Relaxed structures: Y4ZnAl3

The amount of Hf in Y4ZnAl3 was varied, by putting it in place of one Y atom (next to 4 Al and 4 Zn) in cells of 32, 16 and 8 atoms. In each cell the atoms and the lattice relaxed.

Y4ZnAl3 (P4/mmm), relaxed in PBEsol (our DFT code):
{"group": "P4/mmm", "cell": {"a": 3.518, "c": 14.511}, "sites": [["Al", "1d", 0.5, 0.5, 0.5], ["Al", "2h", 0.5, 0.5, 0.2462], ["Y", "2g", 0, 0, 0.1207], ["Y", "2g", 0, 0, 0.3737], ["Zn", "1c", 0.5, 0.5, 0]]}

Y4ZnAl3 (P4/mmm), relaxed in SG4 (VASP):
{"group": "P4/mmm", "cell": {"a": 3.524, "c": 14.515}, "sites": [["Al", "1d", 0.5, 0.5, 0.5], ["Al", "2h", 0.5, 0.5, 0.2463], ["Y", "2g", 0, 0, 0.121], ["Y", "2g", 0, 0, 0.3737], ["Zn", "1c", 0.5, 0.5, 0]]}

Y4ZnAl3 (P4/mmm), relaxed in LDA (Quantum ESPRESSO):
{"group": "P4/mmm", "cell": {"a": 3.479, "c": 14.36}, "sites": [["Al", "1d", 0.5, 0.5, 0.5], ["Al", "2h", 0.5, 0.5, 0.2458], ["Y", "2g", 0, 0, 0.12], ["Y", "2g", 0, 0, 0.3735], ["Zn", "1c", 0.5, 0.5, 0]]}

Y4ZnAl3 (P4/mmm), relaxed in r2SCAN+SOC (our DFT code):
{"group": "P4/mmm", "cell": {"a": 3.549, "c": 14.742}, "sites": [["Al", "1d", 0.5, 0.5, 0.5], ["Al", "2h", 0.5, 0.5, 0.2457], ["Y", "2g", 0, 0, 0.1207], ["Y", "2g", 0, 0, 0.3733], ["Zn", "1c", 0.5, 0.5, 0]]}

Y4ZnAl3 (P4/mmm), relaxed in HSE06 (our DFT code):
{"group": "P4/mmm", "cell": {"a": 3.563, "c": 14.638}, "sites": [["Al", "1d", 0.5, 0.5, 0.5], ["Al", "2h", 0.5, 0.5, 0.2469], ["Y", "2g", 0, 0, 0.1226], ["Y", "2g", 0, 0, 0.3741], ["Zn", "1c", 0.5, 0.5, 0]]}

Hf substituting for Y (next to 4 Al and 4 Zn) in Y4ZnAl3 (P4/mmm), 6.25% Hf, relaxed in r2SCAN (our DFT code):
{"group": "I4mm", "cell": {"a": 6.947, "c": 30.355}, "sites": [["Al", "8c", 0.2105, 0.2105, 0.7494], ["Al", "8c", 0.2142, 0.2142, 0.1196], ["Al", "8c", 0.2191, 0.2191, 0.3788], ["Hf", "2a", 0, 0, 0.0534], ["Y", "2a", 0, 0, 0.1955], ["Y", "2a", 0, 0, 0.3042], ["Y", "2a", 0, 0, 0.4513], ["Y", "2a", 0, 0, 0.5624], ["Y", "2a", 0, 0, 0.671], ["Y", "2a", 0, 0, 0.8268], ["Y", "2a", 0, 0, 0.9371], ["Y", "4b", 0, 0.5, 0.0595], ["Y", "4b", 0, 0.5, 0.1858], ["Y", "4b", 0, 0.5, 0.3132], ["Y", "4b", 0, 0.5, 0.4406], ["Zn", "8c", 0.2387, 0.2387, 0.0022]]}

Hf substituting for Y (next to 4 Al and 4 Zn) in Y4ZnAl3 (P4/mmm), 6.25% Hf, relaxed in PBEsol (our DFT code):
{"group": "I4mm", "cell": {"a": 6.909, "c": 29.697}, "sites": [["Al", "8c", 0.221, 0.221, 0.7494], ["Al", "8c", 0.2211, 0.2211, 0.1199], ["Al", "8c", 0.2271, 0.2271, 0.3785], ["Hf", "2a", 0, 0, 0.0548], ["Y", "2a", 0, 0, 0.1939], ["Y", "2a", 0, 0, 0.3059], ["Y", "2a", 0, 0, 0.449], ["Y", "2a", 0, 0, 0.5622], ["Y", "2a", 0, 0, 0.6748], ["Y", "2a", 0, 0, 0.8229], ["Y", "2a", 0, 0, 0.9376], ["Y", "4b", 0, 0.5, 0.0595], ["Y", "4b", 0, 0.5, 0.1858], ["Y", "4b", 0, 0.5, 0.3134], ["Y", "4b", 0, 0.5, 0.4408], ["Zn", "8c", 0.239, 0.239, 0.0021]]}

Hf substituting for Y (next to 4 Al and 4 Zn) in Y4ZnAl3 (P4/mmm), 6.25% Hf, relaxed in SG4 (VASP):
{"group": "I4mm", "cell": {"a": 6.917, "c": 29.721}, "sites": [["Al", "8c", 0.2208, 0.2208, 0.7494], ["Al", "8c", 0.2211, 0.2211, 0.12], ["Al", "8c", 0.2269, 0.2269, 0.3785], ["Hf", "2a", 0, 0, 0.0548], ["Y", "2a", 0, 0, 0.1939], ["Y", "2a", 0, 0, 0.306], ["Y", "2a", 0, 0, 0.4489], ["Y", "2a", 0, 0, 0.5622], ["Y", "2a", 0, 0, 0.6748], ["Y", "2a", 0, 0, 0.823], ["Y", "2a", 0, 0, 0.9375], ["Y", "4b", 0, 0.5, 0.0596], ["Y", "4b", 0, 0.5, 0.1858], ["Y", "4b", 0, 0.5, 0.3134], ["Y", "4b", 0, 0.5, 0.4407], ["Zn", "8c", 0.2389, 0.2389, 0.0021]]}

Hf substituting for Y (next to 4 Al and 4 Zn) in Y4ZnAl3 (P4/mmm), 6.25% Hf, relaxed in r2SCAN+SOC (our DFT code):
{"group": "I4mm", "cell": {"a": 6.945, "c": 30.362}, "sites": [["Al", "8c", 0.2103, 0.2103, 0.7494], ["Al", "8c", 0.2141, 0.2141, 0.1196], ["Al", "8c", 0.2189, 0.2189, 0.3788], ["Hf", "2a", 0, 0, 0.0534], ["Y", "2a", 0, 0, 0.1956], ["Y", "2a", 0, 0, 0.3041], ["Y", "2a", 0, 0, 0.4514], ["Y", "2a", 0, 0, 0.5625], ["Y", "2a", 0, 0, 0.671], ["Y", "2a", 0, 0, 0.8269], ["Y", "2a", 0, 0, 0.9371], ["Y", "4b", 0, 0.5, 0.0595], ["Y", "4b", 0, 0.5, 0.1858], ["Y", "4b", 0, 0.5, 0.3132], ["Y", "4b", 0, 0.5, 0.4406], ["Zn", "8c", 0.2384, 0.2384, 0.0022]]}

Hf substituting for Y (next to 4 Al and 4 Zn) in Y4ZnAl3 (P4/mmm), 6.25% Hf, relaxed in HSE06 (our DFT code):
{"group": "I4mm", "cell": {"a": 6.997, "c": 29.931}, "sites": [["Al", "8c", 0.2195, 0.2195, 0.1199], ["Al", "8c", 0.2195, 0.2195, 0.7495], ["Al", "8c", 0.2272, 0.2272, 0.3785], ["Hf", "2a", 0, 0, 0.0545], ["Y", "2a", 0, 0, 0.1944], ["Y", "2a", 0, 0, 0.306], ["Y", "2a", 0, 0, 0.4486], ["Y", "2a", 0, 0, 0.5626], ["Y", "2a", 0, 0, 0.6741], ["Y", "2a", 0, 0, 0.8234], ["Y", "2a", 0, 0, 0.9373], ["Y", "4b", 0, 0.5, 0.06], ["Y", "4b", 0, 0.5, 0.1861], ["Y", "4b", 0, 0.5, 0.3133], ["Y", "4b", 0, 0.5, 0.4401], ["Zn", "8c", 0.2415, 0.2415, 0.0021]]}

Hf substituting for Y (next to 4 Al and 4 Zn) in Y4ZnAl3 (P4/mmm), 12.5% Hf, relaxed in r2SCAN (our DFT code):
16
Lattice="-3.5179 3.5179 0 -3.5179 -3.5179 0 3.5179 0 14.5364" pbc="T T T"
Zn -1.759 -1.759 0.177
Zn -1.759 1.759 0.177
Y -3.518 0 1.735
Hf 0 0 1.747
Al -1.759 -1.759 3.425
Al -1.759 1.759 3.425
Y 0 0 5.287
Y -3.518 0 5.396
Al -1.759 -1.759 7.219
Al -1.759 1.759 7.219
Y -3.518 0 9.132
Y 0 0 9.071
Al -1.759 -1.759 11.004
Al -1.759 1.759 11.004
Y 0 0 12.806
Y -3.518 0 12.932

Hf substituting for Y (next to 4 Al and 4 Zn) in Y4ZnAl3 (P4/mmm), 12.5% Hf, relaxed in PBEsol (our DFT code):
16
Lattice="-3.4877 3.4877 0 -3.4877 -3.4877 0 3.4877 0 14.3341" pbc="T T T"
Zn -1.744 -1.744 0.16
Zn -1.744 1.744 0.16
Y -3.488 0 1.713
Hf 0 0 1.719
Al -1.744 -1.744 3.393
Al -1.744 1.744 3.393
Y 0 0 5.223
Y -3.488 0 5.325
Al -1.744 -1.744 7.121
Al -1.744 1.744 7.121
Y 0 0 8.947
Y -3.488 0 9.003
Al -1.744 -1.744 10.845
Al -1.744 1.744 10.845
Y 0 0 12.629
Y -3.488 0 12.743

Hf substituting for Y (next to 4 Al and 4 Zn) in Y4ZnAl3 (P4/mmm), 12.5% Hf, relaxed in SG4 (VASP):
16
Lattice="-3.4926 3.4926 0 -3.4926 -3.4926 0 3.4926 0 14.3383" pbc="T T T"
Zn -1.746 -1.746 0.16
Zn -1.746 1.746 0.16
Y -3.493 0 1.716
Hf 0 0 1.722
Al -1.746 -1.746 3.395
Al -1.746 1.746 3.395
Y 0 0 5.226
Y -3.493 0 5.326
Al -1.746 -1.746 7.124
Al -1.746 1.746 7.124
Y 0 0 8.949
Y -3.493 0 9.004
Al -1.746 -1.746 10.846
Al -1.746 1.746 10.846
Y 0 0 12.631
Y -3.493 0 12.743

Hf substituting for Y (next to 4 Al and 4 Zn) in Y4ZnAl3 (P4/mmm), 12.5% Hf, relaxed in r2SCAN+SOC (our DFT code):
16
Lattice="-3.5173 3.5173 0 -3.5173 -3.5173 0 3.5173 0 14.5352" pbc="T T T"
Zn -1.759 -1.759 0.179
Zn -1.759 1.759 0.179
Y -3.517 0 1.736
Hf 0 0 1.747
Al -1.759 -1.759 3.423
Al -1.759 1.759 3.423
Y 0 0 5.285
Y -3.517 0 5.395
Al -1.759 -1.759 7.218
Al -1.759 1.759 7.218
Y -3.517 0 9.131
Y 0 0 9.07
Al -1.759 -1.759 11.004
Al -1.759 1.759 11.004
Y 0 0 12.805
Y -3.517 0 12.932

Hf substituting for Y (next to 4 Al and 4 Zn) in Y4ZnAl3 (P4/mmm), 12.5% Hf, relaxed in HSE06 (our DFT code):
16
Lattice="-3.5258 3.5258 0 -3.5258 -3.5258 0 3.5258 0 14.4792" pbc="T T T"
Zn -1.763 -1.763 0.159
Zn -1.763 1.763 0.159
Y -3.526 0 1.746
Hf 0 0 1.751
Al -1.763 -1.763 3.433
Al -1.763 1.763 3.433
Y 0 0 5.281
Y -3.526 0 5.394
Al -1.763 -1.763 7.197
Al -1.763 1.763 7.197
Y 0 0 9.032
Y -3.526 0 9.094
Al -1.763 -1.763 10.949
Al -1.763 1.763 10.949
Y 0 0 12.728
Y -3.526 0 12.854

Hf substituting for Y (next to 4 Al and 4 Zn) in Y4ZnAl3 (P4/mmm), 25% Hf, relaxed in r2SCAN (our DFT code):
8
Lattice="3.4625 0 0 0 3.4625 0 0 0 14.5658" pbc="T T T"
Zn 1.731 1.731 0.278
Hf 0 0 1.743
Al 1.731 1.731 3.332
Y 0 0 5.288
Al 1.731 1.731 7.203
Y 0 0 9.12
Al 1.731 1.731 11.062
Y 0 0 12.954

Hf substituting for Y (next to 4 Al and 4 Zn) in Y4ZnAl3 (P4/mmm), 25% Hf, relaxed in PBEsol (our DFT code):
8
Lattice="3.4337 0 0 0 3.4337 0 0 0 14.3906" pbc="T T T"
Zn 1.717 1.717 0.255
Hf 0 0 1.719
Al 1.717 1.717 3.31
Y 0 0 5.232
Al 1.717 1.717 7.12
Y 0 0 9.011
Al 1.717 1.717 10.924
Y 0 0 12.796

Hf substituting for Y (next to 4 Al and 4 Zn) in Y4ZnAl3 (P4/mmm), 25% Hf, relaxed in SG4 (VASP):
8
Lattice="3.4397 0 0 0 3.4397 0 0 0 14.3846" pbc="T T T"
Zn 1.72 1.72 0.255
Hf 0 0 1.721
Al 1.72 1.72 3.311
Y 0 0 5.232
Al 1.72 1.72 7.117
Y 0 0 9.006
Al 1.72 1.72 10.917
Y 0 0 12.788

Hf substituting for Y (next to 4 Al and 4 Zn) in Y4ZnAl3 (P4/mmm), 25% Hf, relaxed in LDA (Quantum ESPRESSO):
8
Lattice="3.3934 0 0 0 3.3934 0 0 0 14.2755" pbc="T T T"
Zn 1.697 1.697 0.254
Hf 0 0 1.697
Al 1.697 1.697 3.283
Y 0 0 5.188
Al 1.697 1.697 7.062
Y 0 0 8.941
Al 1.697 1.697 10.839
Y 0 0 12.7

Hf substituting for Y (next to 4 Al and 4 Zn) in Y4ZnAl3 (P4/mmm), 25% Hf, relaxed in r2SCAN+SOC (our DFT code):
8
Lattice="3.4621 0 0 0 3.4621 0 0 0 14.5605" pbc="T T T"
Zn 1.731 1.731 0.282
Hf 0 0 1.744
Al 1.731 1.731 3.326
Y 0 0 5.284
Al 1.731 1.731 7.199
Y 0 0 9.117
Al 1.731 1.731 11.059
Y 0 0 12.951

Hf substituting for Y (next to 4 Al and 4 Zn) in Y4ZnAl3 (P4/mmm), 25% Hf, relaxed in HSE06 (our DFT code):
8
Lattice="3.4752 0 0 0 3.4752 0 0 0 14.4835" pbc="T T T"
Zn 1.738 1.738 0.246
Hf 0 0 1.748
Al 1.738 1.738 3.343
Y 0 0 5.284
Al 1.738 1.738 7.175
Y 0 0 9.067
Al 1.738 1.738 10.983
Y 0 0 12.845
